Crystal record: Cu2CaGeTe4 (Aem2)

This crystal was built from Cu2ZnGeTe4 (I-42m) by replacing Zn by Ca, then rearranging the Cu and Ge atoms into a pattern of space group Aem2.

How was it computed?
PBEsol: plane-wave DFT (VASP), gave the structure
MACE-MPA-0: machine-learned potential, relaxed for itself

Computing times, on virtual CPUs of a shared Intel Xeon server
Method | k-points | One run
PBEsol (VASP) | 5×5×4 | 3.3 min on 8 CPUs
HSE06 (VASP) | 3×3×2 | 17 min on 16 CPUs
MACE-MPA-0 | n/a | under 1 s on 1 CPU
One run is the wall time to compute the 16-atom cell from scratch, at fixed geometry with those k-points, plus any analysis of its bands, orbitals and charges, which differs between methods.

An atom moved by 2.0 Å as the cell relaxed, so its bonds may not be those that it was built with. The density of states is a broadened average over interpolated bands, and can be 20% or more from the value at the Fermi level itself.

Where are the atoms?
The crystal is orthorhombic, Aem2 (No. 39), with a = 8.213 Å, b = 9.091 Å, c = 11.921 Å. Its sites are Cu 4b (1/2, 0, 0.4959), 4c (0.214, 1/4, 0.2299); Ge 4a (0, 0, 0.0003); Ca 4c (0.542, 1/4, 0.3429); Te 8d (0.242, 0.018, 0.3549), 4c (0.466, 1/4, 0.0993), 4c (0.045, 1/4, 0.6220).

What does the calculation predict?
Formation energy (eV/atom): PBEsol gives −0.336, MACE-MPA-0 gives −0.401
Volume per atom (Å³): PBEsol gives 27.81, MACE-MPA-0 gives 29.56
Bulk modulus (GPa): MACE-MPA-0 gives 29
Density of states within 0.4 eV of E_F (states/eV per atom): PBEsol gives 0.32

It has no band gap in PBEsol, and the states at the Fermi level are mainly Te p and Cu d.

What is known of its stability?
At 0 K, MACE-MPA-0 finds no imaginary vibration at the zone centre. In PBEsol another ordering, of space group Fmm2, lies 6 meV/atom lower.